Relaxed structures: TiHfTaSe6

One point defect at a time was put into TiHfTaSe6: Se vacancy (site 4 of 6); Ta interstitial; H interstitial. The perfect cell has 36 atoms. Its lattice was held, and the atoms relaxed.

TiHfTaSe6 (P3m1), relaxed in r2SCAN+D3(BJ):
{"group": "P3m1", "cell": {"a": 3.595, "c": 18.47}, "sites": [["Hf", "1a", 0, 0, 0.9982], ["Se", "1b", "1/3", "2/3", 0.0862], ["Se", "1b", "1/3", "2/3", 0.4222], ["Se", "1b", "1/3", "2/3", 0.7463], ["Se", "1c", "2/3", "1/3", 0.2505], ["Se", "1c", "2/3", "1/3", 0.5841], ["Se", "1c", "2/3", "1/3", 0.9106], ["Ta", "1a", 0, 0, 0.3364], ["Ti", "1a", 0, 0, 0.6654]]}

A neutral Se vacancy (site 4 of 6) in TiHfTaSe6 (P3m1), 36-atom cell, relaxed in r2SCAN+D3(BJ):
{"group": "P3m1", "cell": {"a": 7.19, "c": 18.47}, "sites": [["Hf", "1b", "1/3", "2/3", 0.0046], ["Hf", "3d", "1/3", "1/6", 0.0026], ["Se", "1a", 0, 0, 0.2531], ["Se", "1a", 0, 0, 0.9144], ["Se", "1c", "2/3", "1/3", 0.0902], ["Se", "1c", "2/3", "1/3", 0.4153], ["Se", "1c", "2/3", "1/3", 0.7709], ["Se", "3d", 0.0004, 0.5002, 0.2532], ["Se", "3d", 0.0025, 0.5013, 0.9154], ["Se", "3d", 0.0029, 0.5015, 0.5736], ["Se", "3d", 0.1614, 0.3228, 0.7394], ["Se", "3d", 0.166, 0.3319, 0.0908], ["Se", "3d", 0.1661, 0.3322, 0.4152], ["Ta", "1b", "1/3", "2/3", 0.6649], ["Ta", "3d", 0.405, 0.2025, 0.6676], ["Ti", "1b", "1/3", "2/3", 0.3346], ["Ti", "3d", 0.3335, 0.1668, 0.3338]]}

A neutral Se vacancy (site 4 of 6) in TiHfTaSe6 (P3m1), 36-atom cell, relaxed in rVV10:
{"group": "P3m1", "cell": {"a": 7.278, "c": 18.563}, "sites": [["Hf", "1b", "1/3", "2/3", 0.0047], ["Hf", "3d", 0.3333, 0.1667, 0.0023], ["Se", "1a", 0, 0, 0.2519], ["Se", "1a", 0, 0, 0.9127], ["Se", "1c", "2/3", "1/3", 0.0912], ["Se", "1c", "2/3", "1/3", 0.4165], ["Se", "1c", "2/3", "1/3", 0.7725], ["Se", "3d", 0.0005, 0.5002, 0.2521], ["Se", "3d", 0.0027, 0.5014, 0.5723], ["Se", "3d", 0.0031, 0.5015, 0.9138], ["Se", "3d", 0.161, 0.3219, 0.7408], ["Se", "3d", 0.1659, 0.3317, 0.0919], ["Se", "3d", 0.1659, 0.3319, 0.4165], ["Ta", "1b", "1/3", "2/3", 0.6651], ["Ta", "3d", 0.404, 0.202, 0.6678], ["Ti", "1b", "1/3", "2/3", 0.3347], ["Ti", "3d", 0.3336, 0.1668, 0.3338]]}

A neutral Ta interstitial in TiHfTaSe6 (P3m1), 36-atom cell, relaxed in r2SCAN+D3(BJ):
{"group": "P3m1", "cell": {"a": 7.19, "c": 18.47}, "sites": [["Hf", "1c", "2/3", "1/3", 0.9964], ["Hf", "3d", 0.1667, 0.3333, 0.9969], ["Se", "1a", 0, 0, 0.0846], ["Se", "1a", 0, 0, 0.4143], ["Se", "1a", 0, 0, 0.7235], ["Se", "1b", "1/3", "2/3", 0.2551], ["Se", "1b", "1/3", "2/3", 0.559], ["Se", "1b", "1/3", "2/3", 0.9088], ["Se", "3d", 0, 0.5, 0.0846], ["Se", "3d", 0.0085, 0.5042, 0.4161], ["Se", "3d", 0.3279, 0.1639, 0.5759], ["Se", "3d", 0.3325, 0.1663, 0.9089], ["Se", "3d", 0.3336, 0.1668, 0.2486], ["Se", "3d", 0.5034, 0.0069, 0.7485], ["Ta", "1c", "2/3", "1/3", 0.3358], ["Ta", "1c", "2/3", "1/3", 0.6569], ["Ta", "3d", 0.1939, 0.3879, 0.6592], ["Ti", "1c", "2/3", "1/3", 0.4938], ["Ti", "3d", 0.1606, 0.3213, 0.33]]}

A neutral Ta interstitial in TiHfTaSe6 (P3m1), 36-atom cell, relaxed in rVV10:
{"group": "P3m1", "cell": {"a": 7.278, "c": 18.563}, "sites": [["Hf", "1c", "2/3", "1/3", 0.9964], ["Hf", "3d", "1/6", 0.3333, 0.997], ["Se", "1a", 0, 0, 0.0859], ["Se", "1a", 0, 0, 0.4138], ["Se", "1a", 0, 0, 0.7274], ["Se", "1b", "1/3", "2/3", 0.2525], ["Se", "1b", "1/3", "2/3", 0.5595], ["Se", "1b", "1/3", "2/3", 0.9077], ["Se", "3d", 0.009, 0.5045, 0.4156], ["Se", "3d", 0.326, 0.163, 0.5759], ["Se", "3d", 0.3323, 0.1661, 0.9077], ["Se", "3d", 0.3335, 0.1667, 0.2456], ["Se", "3d", 0.5, 0, 0.086], ["Se", "3d", 0.5036, 0.0073, 0.7514], ["Ta", "1c", "2/3", "1/3", 0.334], ["Ta", "1c", "2/3", "1/3", 0.6574], ["Ta", "3d", 0.1936, 0.3871, 0.6612], ["Ti", "1c", "2/3", "1/3", 0.4938], ["Ti", "3d", 0.1602, 0.3204, 0.3281]]}

A neutral H interstitial in TiHfTaSe6 (P3m1), 36-atom cell, relaxed in r2SCAN+D3(BJ):
{"group": "P3m1", "cell": {"a": 7.19, "c": 18.47}, "sites": [["H", "1a", 0, 0, 0.1812], ["Hf", "1b", "1/3", "2/3", 0.9986], ["Hf", "3d", 0.3338, 0.1669, 0.9993], ["Se", "1a", 0, 0, 0.2609], ["Se", "1a", 0, 0, 0.5773], ["Se", "1a", 0, 0, 0.9115], ["Se", "1c", "2/3", "1/3", 0.0873], ["Se", "1c", "2/3", "1/3", 0.4217], ["Se", "1c", "2/3", "1/3", 0.7488], ["Se", "3d", 0.0003, 0.5002, 0.5774], ["Se", "3d", 0.1651, 0.3302, 0.4155], ["Se", "3d", 0.1666, 0.3332, 0.7489], ["Se", "3d", 0.1674, 0.3347, 0.0871], ["Se", "3d", 0.5, 0.0001, 0.2543], ["Se", "3d", 0.5001, 0.0002, 0.9113], ["Ta", "1b", "1/3", "2/3", 0.6631], ["Ta", "3d", 0.3329, 0.1665, 0.6631], ["Ti", "1b", "1/3", "2/3", 0.3383], ["Ti", "3d", 0.3523, 0.1761, 0.3366]]}

A neutral H interstitial in TiHfTaSe6 (P3m1), 36-atom cell, relaxed in rVV10:
{"group": "P3m1", "cell": {"a": 7.278, "c": 18.563}, "sites": [["H", "1a", 0, 0, 0.1799], ["Hf", "1b", "1/3", "2/3", 0.9982], ["Hf", "3d", 0.3338, 0.1669, 0.9992], ["Se", "1a", 0, 0, 0.2606], ["Se", "1a", 0, 0, 0.5762], ["Se", "1a", 0, 0, 0.9101], ["Se", "1c", "2/3", "1/3", 0.0885], ["Se", "1c", "2/3", "1/3", 0.4229], ["Se", "1c", "2/3", "1/3", 0.7505], ["Se", "3d", 0.0004, 0.5002, 0.5763], ["Se", "3d", 0.0005, 0.5002, 0.2529], ["Se", "3d", 0.1649, 0.3298, 0.4165], ["Se", "3d", 0.1666, 0.3332, 0.7507], ["Se", "3d", 0.1676, 0.3352, 0.088], ["Se", "3d", 0.5002, 0.0005, 0.9098], ["Ta", "1b", "1/3", "2/3", 0.6634], ["Ta", "3d", 0.3326, 0.1663, 0.6635], ["Ti", "1b", "1/3", "2/3", 0.3391], ["Ti", "3d", 0.3543, 0.1772, 0.3362]]}
